Computed properties of TiReS2Te2 (P3m1)

This crystal was modelled from TiMoS2Te2 (P3m1; itself made from MoS2 by substitution) by replacing Mo by Re.

The geometry is from r2SCAN+D3(BJ) (VASP, 450 eV cutoff) under symmetry constraints. Single-point runs followed with PBEsol (GPAW). Values from rev-vdW-DF2 (VASP) follow a separate relaxation.

Computing times, on virtual CPUs of a shared Intel Xeon server
Method | k-points | One run
r2SCAN+D3(BJ) (VASP) | 13×13×3 | not given
r2SCAN+D3(BJ) (GPAW) | 13×13×3 | 2.5 min on 4 CPUs
rev-vdW-DF2 (VASP) | 13×13×3 | not given
PBEsol (GPAW) | 13×13×3 | 1.9 min on 2 CPUs
MS2 (GPAW) | 13×13×3 | 2.7 min on 4 CPUs
One run is the wall time to compute the 6-atom cell from scratch, at fixed geometry with those k-points, plus any analysis of its bands, orbitals and charges, which differs between methods.

The formation energy's elemental references include the S8 molecule. The density of states is a broadened average over interpolated bands, and can be 20% or more from the value at the Fermi level itself.

The crystal is trigonal (P3m1). Its primitive cell in fractional coordinates:
a, b, c = 3.477, 3.477, 12.759 Å; α, β, γ = 90°, 90°, 120°
S 0.6667 0.3333 0.6255
S 0 0 0.1379
Ti 0 0 0.731
Re 0.6667 0.3333 0.2421
Te 0 0 0.382
Te 0.6667 0.3333 0.8816

Property | Method and value
Formation energy (eV/atom) | r2SCAN+D3(BJ) gives −0.585, rev-vdW-DF2 gives −0.530
Volume per atom (Å³) | r2SCAN+D3(BJ) gives 22.27, rev-vdW-DF2 gives 22.03
Density of states at E_F (states/eV per atom) | r2SCAN+D3(BJ) gives 0.64, rev-vdW-DF2 gives 0.89, PBEsol gives 0.77

It has no band gap in r2SCAN+D3(BJ), and the states at the Fermi level are mainly Re d and Ti d.